Computed properties of Sr4Mg2BiP3 (Cm)

This crystal was built from Sr2MgBi2 (Cmc21) by replacing 75% of the Bi by P in an ordered pattern.

Structure relaxed by r2SCAN in the program VASP. Also run on that structure: G0W0@HSE06 (VASP).

Computing times, on virtual CPUs of a shared Intel Xeon server
Method | k-points | One run
r2SCAN (VASP) | 5×3×5 | not given
GLLB-SC (GPAW) | 5×3×5 | 4.9 min on 2 CPUs
HSE06 (VASP) | 3×2×3 | not given
DD-r2SCANH (VASP) | 3×2×3 | not given
G0W0@HSE06 (VASP) | 3×2×3 | not given
QSGW (VASP) | 2×1×2 | not given
One run is the wall time to compute the 10-atom cell from scratch, at fixed geometry with those k-points, plus any analysis of its bands, orbitals and charges, which differs between methods. One run of DD-r2SCANH (VASP) leaves out the run for its permittivity.

The G0W0@HSE06 gap is rough, as its basis and k-mesh aren't fully converged. Spin-orbit coupling is left out of the properties listed below, though the crystal holds Bi. The formation energy's elemental references include orthorhombic P.

The crystal is monoclinic (Cm). Its primitive cell in JSON:
{"lattice_angstrom": [[4.4357, 0.0, 0.0], [0.0, 0.0937, 7.8792], [2.2178, -8.3402, -0.1066]], "species": ["Mg", "Mg", "Sr", "Sr", "Sr", "Sr", "P", "P", "P", "Bi"], "fractional": [[0.4021, 0.6372, 0.1959], [0.5952, 0.163, 0.8095], [0.0341, 0.4859, 0.9318], [0.9543, 0.0078, 0.0915], [0.2147, 0.8544, 0.5707], [0.7895, 0.3557, 0.4209], [0.1704, 0.2334, 0.6592], [0.8338, 0.7266, 0.3324], [0.4387, 0.3001, 0.1227], [0.5673, 0.7909, 0.8655]]}

Band gap (eV): r2SCAN gives 0.97, G0W0@HSE06 gives 1.43
Formation energy (eV/atom): r2SCAN gives −1.143
Volume per atom (Å³): r2SCAN gives 29.14
Bulk modulus (GPa): r2SCAN gives 43

In r2SCAN the gap is indirect; the valence edge is mainly Bi p; the conduction edge is mainly Sr d. QSGW tends to overestimate gaps. The self-consistent QSGW in the program VASP gives a band gap of 1.75 eV. Local-orbital LDA in the program SIESTA disagrees on the band gap, giving 0.54 eV. PBEsol in the program VASP disagrees on the band gap, giving 0.56 eV.

At 0 K, PBEsol in the program VASP finds no imaginary vibration at the zone centre. Its r2SCAN energy of mixing from Sr2MgBi2 and Sr2MgP2 in the Cmc21 structure is +22 meV/atom.